Crystal record: TiFeIr6 (P-6m2)

TiFeIr6 was built from TiCrIr6 (P-6m2) by replacing Cr by Fe.

Method
r2SCAN: meta-GGA DFT (our DFT code), gave the structure
PBEsol: plane-wave DFT (our DFT code), relaxed for itself
SevenNet-0: machine-learned potential, relaxed for itself

Computing times, on virtual CPUs of a shared AMD EPYC server
Method | k-points | One run
r2SCAN (our DFT code) | 8×8×9 | 2.9 min on 1 CPU
PBEsol (our DFT code) | 8×8×9 | 91 s on 1 CPU
TPSS (VASP) | 8×8×9 | not given
OFR2 (VASP) | 8×8×9 | not given
SevenNet-0 | n/a | under 1 s on 1 CPU
One run is the wall time to compute the 8-atom cell from scratch, at fixed geometry with those k-points, plus any analysis of its bands, orbitals and charges, which differs between methods.

r2SCAN tends to overstate a metal's moments. The density of states is a broadened average over interpolated bands, and can be 20% or more from the value at the Fermi level itself. Bulk TiFeIr6 was computed with parallel spins. At its relaxed geometry under PBEsol, the lower of two antiparallel starts ends about 85 meV per magnetic atom lower, so the moment, gap and stability given are not the ground state's. That test may not hold for r2SCAN, which finds much larger moments.

Structure
The crystal is hexagonal (P-6m2). Its primitive cell in POSCAR format:
TiFeIr6
1.0
5.4544 0 0
-2.7272 4.7237 0
0 0 4.358
Ti Fe Ir
1 1 6
Direct
0 0 0
0.3333 0.6667 0.5
0.4965 0.5035 0
0.007 0.5035 0
0.4965 0.993 0
0.831 0.169 0.5
0.338 0.169 0.5
0.831 0.662 0.5

Stability
At 0 K, PBEsol finds no imaginary vibration at the zone centre.

Properties
Property | r2SCAN | PBEsol | SevenNet-0
Formation energy (eV/atom) | −0.388 | −0.356 | −0.354
Spin moment per atom (μB) | 0.35 | 0.24 | n/a
Volume per atom (Å³) | 14.04 | 13.71 | 14.15
Bulk modulus (GPa) | 308 | 313 | 299
Density of states at E_F (states/eV per atom) | 0.75 | 0.79 | n/a
Shear modulus (GPa) | 154 | 166 | 65

It has no band gap in r2SCAN, and the states at the Fermi level are mainly Ir d.